Hexagonal Fe4PtNi from first principles

Fe4PtNi was derived from Co4PtNi (P6/mmm) by replacing Co by Fe.

How was it computed?
We optimised the atoms and lattice with plane-wave PBEsol in VASP, keeping the symmetry. For comparison we relaxed it with the machine-learned potential PET-OMat-S.

Computing times, on virtual CPUs of a shared AMD EPYC server
Method | k-points | One run
PBEsol (VASP) | 11×11×8 | not given
r2SCAN-L (VASP) | 11×11×8 | not given
r2SCAN (Quantum ESPRESSO) | 11×11×8 | 8.7 min on 16 CPUs
PET-OMat-S | n/a | under 1 s on 1 CPU
PBEsol+DMFT (w2dynamics) | 14×14×10 | not given
One run is the wall time to compute the 6-atom cell from scratch, at fixed geometry with those k-points, plus any analysis of its bands, orbitals and charges, which differs between methods. DMFT's k-points and times are for primitive cells, which can have fewer atoms, and one run covers its bands and all the iterations of its loop.

The anisotropy is the energy with the spins across an axis, as a mean over such directions, less that with them along it. Here that axis is the crystal's main axis of symmetry. It is the spin-orbit part alone, with no dipolar or shape energy, for a perfectly ordered crystal at 0 K, from the magnetic force theorem on a finer k-mesh than the one listed (in the first method, 19×19×13). In tests on 17 metals, PBEsol gave the measured sign for 16, but came within a factor of two for only 10. Bulk Fe4PtNi (Fe4PtNi) was computed with parallel spins. At its relaxed geometry under PBEsol, the lower of two antiparallel starts ends within 15 meV per magnetic atom, so the true order is left open.

Where are the atoms?
The crystal is hexagonal (P6/mmm). Its primitive cell in extended XYZ format, in Å:
6
Lattice="4.0098 0 0 -2.0049 3.4726 0 0 0 4.9246" pbc="T T T"
Fe 0 2.315 1.194
Fe 2.005 1.158 3.73
Fe 2.005 1.158 1.194
Fe 0 2.315 3.73
Ni 0 0 0
Pt 0 0 2.462

What does the calculation predict?
Method | Formation energy (eV/atom) | Spin moment per atom (μB) | Volume per atom (Å³) | Magnetocrystalline anisotropy (positive for an easy axis), in meV/atom
PBEsol | 0.040 | 1.38 | 11.43 | −0.418
PET-OMat-S | 0.015 | n/a | 11.29 | n/a

It has no band gap in PBEsol, and the states at the Fermi level are mainly Fe d. In GPAW, PBEsol gives a magnetocrystalline anisotropy (positive for an easy axis) of −0.352 meV/atom. With levels on about a quarter more k-points along each axis than its usual fine mesh, PBEsol gives a magnetocrystalline anisotropy (positive for an easy axis) of −0.348 meV/atom. r2SCAN in the program Quantum ESPRESSO disagrees on the spin moment per atom, giving 2.03 μB. Dynamical mean-field theory (PBEsol+DMFT in w2dynamics; U = 6.6 eV and J = 0.82 eV on Fe d; U = 8.5 eV and J = 0.93 eV on Ni d) describes the paramagnet at 600 K. Such results depend on U and J. The paramagnet is a bad metal, in which d electrons of Fe scatter too strongly to form quasiparticles, so it has no mass enhancement. It has unscreened d moments of up to 1.7 μB.

What is known of its stability?
At 0 K, PET-OMat-S finds it unstable, with imaginary vibration at the zone centre (down to 44i cm⁻¹). In PBEsol it is unstable against its elements.